Relaxed structures: TiV6Mo5

Films of TiV6Mo5 with (010) faces were cut to different thicknesses. Each has the bulk's composition, and bare surfaces. Indices refer to the conventional cell of the ordered crystal (Cmmm). On the cubic axes of the simpler crystal in which Ti and Mo aren't told apart, (010) is of the type {110}. The in-plane lattice was held at the bulk's, and all atoms relaxed.

TiV6Mo5 (Cmmm), relaxed in PBEsol:
{"group": "Cmmm", "cell": {"a": 4.298, "b": 12.913, "c": 6.081}, "sites": [["Mo", "2d", 0, 0, 0.5], ["Mo", "4i", 0, 0.3357, 0], ["Mo", "4j", 0, 0.3333, 0.5], ["Ti", "2a", 0, 0, 0], ["V", "4l", 0, 0.5, 0.2549], ["V", "8n", 0, 0.1689, 0.2522]]}

TiV6Mo5 (Cmmm), relaxed in r2SCAN+SOC:
{"group": "Cmmm", "cell": {"a": 4.323, "b": 13.038, "c": 6.128}, "sites": [["Mo", "2d", 0, 0, 0.5], ["Mo", "4i", 0, 0.3361, 0], ["Mo", "4j", 0, 0.3333, 0.5], ["Ti", "2a", 0, 0, 0], ["V", "4l", 0, 0.5, 0.2562], ["V", "8n", 0, 0.1692, 0.2524]]}

The (010) surface of TiV6Mo5 (Cmmm), 6.5 Å film, relaxed in r2SCAN:
12
Lattice="6.1256 0 0 0 4.3219 0 0 0 17.3615" pbc="T T F"
Mo 3.063 0 6.52
Mo 0 0 6.583
V 1.572 2.161 6.571
V 4.554 2.161 6.571
V 1.545 0 8.681
V 4.581 0 8.681
Ti 0 2.161 8.681
Mo 3.063 2.161 8.681
Mo 0 0 10.779
Mo 3.063 0 10.842
V 1.572 2.161 10.79
V 4.554 2.161 10.79

The (010) surface of TiV6Mo5 (Cmmm), 6.5 Å film, relaxed in PBEsol:
12
Lattice="6.0814 0 0 0 4.2976 0 0 0 17.3615" pbc="T T F"
Mo 3.041 0 6.538
Mo 0 0 6.587
V 1.554 2.149 6.592
V 4.527 2.149 6.592
V 1.53 0 8.681
V 4.551 0 8.681
Ti 0 2.149 8.681
Mo 3.041 2.149 8.681
Mo 0 0 10.775
Mo 3.041 0 10.824
V 1.554 2.149 10.77
V 4.527 2.149 10.77

The (010) surface of TiV6Mo5 (Cmmm), 6.5 Å film, relaxed in r2SCAN+SOC:
12
Lattice="6.1278 0 0 0 4.3229 0 0 0 17.3615" pbc="T T F"
Mo 3.064 0 6.519
Mo 0 0 6.583
V 1.574 2.161 6.572
V 4.554 2.161 6.572
V 1.545 0 8.681
V 4.582 0 8.681
Ti 0 2.161 8.681
Mo 3.064 2.161 8.681
Mo 0 0 10.779
Mo 3.064 0 10.842
V 1.574 2.161 10.789
V 4.554 2.161 10.789

The (010) surface of TiV6Mo5 (Cmmm), 12.9 Å film, relaxed in r2SCAN:
24
Lattice="6.1256 0 0 0 4.3219 0 0 0 23.8181" pbc="T T F"
Mo 3.063 0 6.51
Mo 0 0 6.637
V 1.592 2.161 6.575
V 4.534 2.161 6.575
Mo 3.063 2.161 8.639
V 1.555 0 8.662
V 4.571 0 8.662
Ti 0 2.161 8.654
Mo 0 0 10.809
Mo 3.063 0 10.823
V 1.548 2.161 10.865
V 4.578 2.161 10.865
V 1.548 0 12.953
V 4.578 0 12.953
Mo 0 2.161 13.01
Mo 3.063 2.161 12.995
Ti 0 0 15.164
Mo 3.063 0 15.179
V 1.555 2.161 15.156
V 4.571 2.161 15.156
V 1.592 0 17.243
V 4.534 0 17.243
Mo 0 2.161 17.181
Mo 3.063 2.161 17.308

The (010) surface of TiV6Mo5 (Cmmm), 12.9 Å film, relaxed in PBEsol:
24
Lattice="6.0814 0 0 0 4.2976 0 0 0 23.8181" pbc="T T F"
Mo 3.041 0 6.555
V 1.572 2.149 6.624
V 4.51 2.149 6.624
Mo 0 0 6.661
V 1.538 0 8.687
V 4.544 0 8.687
Ti 0 2.149 8.681
Mo 3.041 2.149 8.672
Mo 0 0 10.821
Mo 3.041 0 10.832
V 1.532 2.149 10.871
V 4.549 2.149 10.871
V 1.532 0 12.947
V 4.549 0 12.947
Mo 0 2.149 12.997
Mo 3.041 2.149 12.986
Ti 0 0 15.138
Mo 3.041 0 15.146
V 1.538 2.149 15.131
V 4.544 2.149 15.131
V 1.572 0 17.194
V 4.51 0 17.194
Mo 0 2.149 17.158
Mo 3.041 2.149 17.263

The (010) surface of TiV6Mo5 (Cmmm), 12.9 Å film, relaxed in r2SCAN+SOC:
24
Lattice="6.1278 0 0 0 4.3229 0 0 0 23.8181" pbc="T T F"
Mo 3.064 0 6.51
Mo 0 0 6.637
V 1.594 2.161 6.578
V 4.534 2.161 6.578
Mo 3.064 2.161 8.641
V 1.555 0 8.661
V 4.572 0 8.661
Ti 0 2.161 8.654
Mo 0 0 10.809
Mo 3.064 0 10.824
V 1.547 2.161 10.865
V 4.58 2.161 10.865
V 1.547 0 12.953
V 4.58 0 12.953
Mo 0 2.161 13.009
Mo 3.064 2.161 12.994
Ti 0 0 15.164
Mo 3.064 0 15.177
V 1.555 2.161 15.157
V 4.572 2.161 15.157
V 1.594 0 17.241
V 4.534 0 17.241
Mo 0 2.161 17.181
Mo 3.064 2.161 17.308

The (010) surface of TiV6Mo5 (Cmmm), 19.4 Å film, relaxed in r2SCAN:
36
Lattice="6.1256 0 0 0 4.3219 0 0 0 30.2748" pbc="T T F"
Mo 3.063 0 6.486
Mo 0 0 6.613
V 1.594 2.161 6.555
V 4.532 2.161 6.555
V 1.555 0 8.637
V 4.571 0 8.637
Ti 0 2.161 8.629
Mo 3.063 2.161 8.614
Mo 0 0 10.784
Mo 3.063 0 10.797
V 1.544 2.161 10.838
V 4.582 2.161 10.838
V 1.55 0 12.931
V 4.576 0 12.931
Mo 0 2.161 13.003
Mo 3.063 2.161 12.964
Ti 0 0 15.137
Mo 3.063 0 15.137
V 1.571 2.161 15.137
V 4.554 2.161 15.137
V 1.55 0 17.344
V 4.576 0 17.344
Mo 0 2.161 17.272
Mo 3.063 2.161 17.311
V 1.544 2.161 19.437
V 4.582 2.161 19.437
Mo 0 0 19.491
Mo 3.063 0 19.478
V 1.555 0 21.637
V 4.571 0 21.637
Ti 0 2.161 21.645
Mo 3.063 2.161 21.661
Mo 0 0 23.662
V 1.594 2.161 23.72
V 4.532 2.161 23.72
Mo 3.063 0 23.789

The (010) surface of TiV6Mo5 (Cmmm), 19.4 Å film, relaxed in PBEsol:
36
Lattice="6.0814 0 0 0 4.2976 0 0 0 30.2748" pbc="T T F"
Mo 3.041 0 6.562
V 1.574 2.149 6.634
V 4.507 2.149 6.634
Mo 0 0 6.669
V 1.538 0 8.694
V 4.544 0 8.694
Ti 0 2.149 8.687
Mo 3.041 2.149 8.676
Mo 0 0 10.828
Mo 3.041 0 10.837
V 1.53 2.149 10.874
V 4.552 2.149 10.874
V 1.536 0 12.955
V 4.545 0 12.955
Mo 0 2.149 13.018
Mo 3.041 2.149 12.985
Ti 0 0 15.137
Mo 3.041 0 15.137
V 1.551 2.149 15.137
V 4.53 2.149 15.137
V 1.536 0 17.319
V 4.545 0 17.319
Mo 0 2.149 17.257
Mo 3.041 2.149 17.289
Mo 0 0 19.447
Mo 3.041 0 19.438
V 1.53 2.149 19.401
V 4.552 2.149 19.401
V 1.538 0 21.581
V 4.544 0 21.581
Ti 0 2.149 21.587
Mo 3.041 2.149 21.599
Mo 0 0 23.606
V 1.574 2.149 23.641
V 4.507 2.149 23.641
Mo 3.041 0 23.713

The (010) surface of TiV6Mo5 (Cmmm), 19.4 Å film, relaxed in r2SCAN+SOC:
36
Lattice="6.1278 0 0 0 4.3229 0 0 0 30.2748" pbc="T T F"
Mo 3.064 0 6.486
Mo 0 0 6.612
V 1.596 2.161 6.557
V 4.531 2.161 6.557
V 1.555 0 8.638
V 4.573 0 8.638
Ti 0 2.161 8.629
Mo 3.064 2.161 8.616
Mo 0 0 10.784
Mo 3.064 0 10.798
V 1.544 2.161 10.838
V 4.584 2.161 10.838
V 1.55 0 12.932
V 4.578 0 12.932
Mo 0 2.161 13.003
Mo 3.064 2.161 12.965
Ti 0 0 15.137
Mo 3.064 0 15.137
V 1.572 2.161 15.137
V 4.556 2.161 15.137
V 1.55 0 17.343
V 4.578 0 17.343
Mo 0 2.161 17.272
Mo 3.064 2.161 17.31
V 1.544 2.161 19.437
V 4.584 2.161 19.437
Mo 0 0 19.49
Mo 3.064 0 19.477
V 1.555 0 21.637
V 4.573 0 21.637
Ti 0 2.161 21.646
Mo 3.064 2.161 21.658
Mo 0 0 23.663
V 1.596 2.161 23.718
V 4.531 2.161 23.718
Mo 3.064 0 23.789
